Cubic Li3BIn from first principles

This crystal was built from Sc3BPb (Pm-3m) by replacing Pb by In, then replacing Sc by Li.

Structure relaxed by PBE in a DFT program. Relaxed separately: the machine-learned potential MACE-MPA-0.

Computing times, on virtual CPUs of a shared Intel Xeon (Granite Rapids) server
Method | k-points | One run
PBE | 8×8×8 | 8.1 s on 1 CPU
MACE-MPA-0 | n/a | under 1 s on 1 CPU
One run is the wall time to compute the 5-atom cell from scratch, at fixed geometry with those k-points, plus any analysis of its bands, orbitals and charges, which differs between methods.

A machine-learned potential finds that this structure, once disturbed, distorts and gains at least 199 meV per atom. The density of states is a broadened average over interpolated bands, and can be 20% or more from the value at the Fermi level itself. PBE: This metal's shear constants change too much with the k-mesh or smearing to give.

The crystal is cubic (Pm-3m). Its primitive cell in extended XYZ format, in Å:
5
Lattice="3.0624 0 3.0624 0 4.3309 0 -3.0624 0 3.0624" pbc="T T T"
B 0 2.165 3.062
Li 1.531 2.165 1.531
Li -1.531 2.165 1.531
Li 0 0 3.062
In 0 0 0

At 0 K, PBE finds it unstable, with imaginary vibration at the zone centre (down to 91i cm⁻¹). In PBE it is unstable against its elements.

Formation energy (eV/atom): PBE gives 0.331, MACE-MPA-0 gives 0.323
Volume per atom (Å³): PBE gives 16.25, MACE-MPA-0 gives 16.32
Bulk modulus (GPa): PBE gives 28, MACE-MPA-0 gives 29
Density of states at E_F (states/eV per atom): PBE gives 0.54
Highest phonon at Γ (cm⁻¹): PBE gives 605, MACE-MPA-0 gives 647

It has no band gap in PBE, and the states at the Fermi level are mainly B p. With 11×11×11 k-points in place of 8×8×8, PBE gives a density of states at E_F of 0.59 states/eV per atom.